Trigonal SnCd2ZnO4 from first principles

This crystal was built from MgCd2ZnO4 (P3m1; itself made from ZnO by substitution) by replacing Mg by Sn.

How was it computed?
We optimised the atoms and lattice with plane-wave PBEsol, keeping the symmetry. For comparison we relaxed it with the machine-learned potential MACE-MPA-0.

Computing times, on virtual CPUs of a shared Intel Xeon (Granite Rapids) server
Method | k-points | One run
PBEsol | 14×14×4 | 55 s on 1 CPU
MACE-MPA-0 | n/a | under 1 s on 1 CPU
One run is the wall time to compute the 8-atom cell from scratch, at fixed geometry with those k-points, plus any analysis of its bands, orbitals and charges, which differs between methods.

A machine-learned potential finds that this structure, once disturbed, distorts and gains at least 15 meV per atom. The density of states is a broadened average over interpolated bands, and can be 20% or more from the value at the Fermi level itself.

Where are the atoms?
The crystal is trigonal (P3m1). Its primitive cell in extended XYZ format, in Å:
8
Lattice="3.4712 0 0 -1.7356 3.0061 0 0 0 11.8406" pbc="T T T"
O 0 0 4.838
O 1.736 1.002 2.396
O 0 0 11.193
O 1.736 1.002 8.169
Sn 1.736 1.002 5.902
Zn 0 0 2.838
Cd 1.736 1.002 0.165
Cd 0 0 9.026

What does the calculation predict?
Property | Method and value
Formation energy (eV/atom) | PBEsol gives −1.049, MACE-MPA-0 gives −1.190
Volume per atom (Å³) | PBEsol gives 15.44, MACE-MPA-0 gives 16.19
Density of states at E_F (states/eV per atom) | PBEsol gives 0.13

It has no band gap in PBEsol, and the states at the Fermi level are mainly O p and Sn s.

What is known of its stability?
At 0 K, MACE-MPA-0 finds it unstable against strain.